Orthorhombic Cr2Al4O9 from first principles

The starting structure is that of Bi2Al4O9 (Pbam), with Bi replaced by Cr.

Method
VASP relaxed the atoms and the lattice in PBE+U, with PBE PAW potentials (O, Al, Cr_pv), a 520 eV cutoff, Gaussian smearing of 0.05 eV, U = 3.7 eV on Cr d and 3×3×4 k-points along the computed cell's own vectors. r2SCAN was run once at that geometry, with no U, from the same starting spins. Its potential for Cr has the 3p shell in the core. The spins are collinear and spin–orbit coupling is left out, so no moment has an orbital part. An atom's moment is the part within a sphere round it, so the atoms' moments needn't add up to the cell's. In a test, such moments on V to Ni lay typically 0.2 to 0.4 μB from measured ordered moments. In a test, a search of spin orders like the one below ended with antiparallel spins for three in four known antiferromagnets, and with parallel ones for seven in eight ferromagnets.

Computing times, on virtual CPUs of a shared Intel Xeon server
Method | k-points | Work | Runs | Total CPU time
PBE+U (VASP) | 3×3×4 | 1 cell of 30 atoms, relaxed | 7 | 1.8 h
r2SCAN (VASP) | 3×3×4 | 1 cell of 30 atoms, fixed geometry | 1 | 34 min
A total includes any relaxation, mostly from another method's geometry, and further runs for band edges, spin states, other properties or references, whose cells and meshes can differ.

The PBE+U formation energy is against the pure elements, each relaxed by the same method but with no U on Cr. It includes the fitted corrections of Wang et al. (2021) that the Materials Project uses: −0.687 eV for each O and −1.999 eV for each Cr. In a test on known compounds, such values lay typically 0.05 eV per atom from measured enthalpies, and over 0.18 in one case of ten. It doesn't show whether the crystal is stable against other compounds.

Results
Property | Method and value
Net spin moment of the 30-atom cell | PBE+U gives 12.00 μB, r2SCAN gives 12.00 μB
Formation energy | PBE+U gives −2.883 eV/atom
Volume | PBE+U gives 11.01 Å³ per atom

In PBE+U the state given has parallel spins, and a gap at the computed k-points. Its spins started with sizes of 4 μB on Cr. The crystal was first relaxed from a start with parallel spins, and two other patterns of signs were then tried at that geometry. The first state is the one given. The nearest other had antiparallel spins that cancel, and lay 7 meV per atom of Cr above it. So small a difference leaves the true order open. The relaxation kept the symmetry of the atoms and their starting spins. Any distortions of under 0.02 Å were then averaged out.

Structure
The crystal is orthorhombic (Pbam). Its 30-atom cell in JSON:
{"lattice_angstrom": [[7.0388, 0.0, 0.0], [0.0, 8.1527, 0.0], [0.0, 0.0, 5.7542]], "species": ["O", "O", "O", "O", "O", "O", "O", "O", "O", "O", "O", "O", "O", "O", "O", "O", "O", "O", "Al", "Al", "Al", "Al", "Al", "Al", "Al", "Al", "Cr", "Cr", "Cr", "Cr"], "fractional": [[0.322, 0.9585, 0.0], [0.678, 0.0415, 0.0], [0.822, 0.5415, 0.0], [0.178, 0.4585, 0.0], [0.3608, 0.911, 0.5], [0.6392, 0.089, 0.5], [0.8608, 0.589, 0.5], [0.1392, 0.411, 0.5], [0.9038, 0.2792, 0.2277], [0.0962, 0.7208, 0.2277], [0.4038, 0.2208, 0.7723], [0.5962, 0.7792, 0.7723], [0.0, 0.0, 0.5], [0.5, 0.5, 0.5], [0.4038, 0.2208, 0.2277], [0.5962, 0.7792, 0.2277], [0.9038, 0.2792, 0.7723], [0.0962, 0.7208, 0.7723], [0.13, 0.8292, 0.5], [0.87, 0.1708, 0.5], [0.63, 0.6708, 0.5], [0.37, 0.3292, 0.5], [0.0, 0.5, 0.2539], [0.5, 0.0, 0.7461], [0.0, 0.5, 0.7461], [0.5, 0.0, 0.2539], [0.3005, 0.7196, 0.0], [0.6995, 0.2804, 0.0], [0.8005, 0.7804, 0.0], [0.1995, 0.2196, 0.0]]}

Spin moments in μB, in the same order of atoms:
PBE+U: −0.05 −0.05 −0.05 −0.05 −0.02 −0.02 −0.02 −0.02 −0.05 −0.05 −0.05 −0.05 0.00 0.00 −0.05 −0.05 −0.05 −0.05 0.00 0.00 0.00 0.00 0.01 0.01 0.01 0.01 3.04 3.04 3.04 3.04
r2SCAN: −0.02 −0.02 −0.02 −0.02 −0.01 −0.01 −0.01 −0.01 −0.03 −0.03 −0.03 −0.03 0.00 0.00 −0.03 −0.03 −0.03 −0.03 0.00 0.00 0.00 0.00 0.01 0.01 0.01 0.01 2.97 2.97 2.97 2.97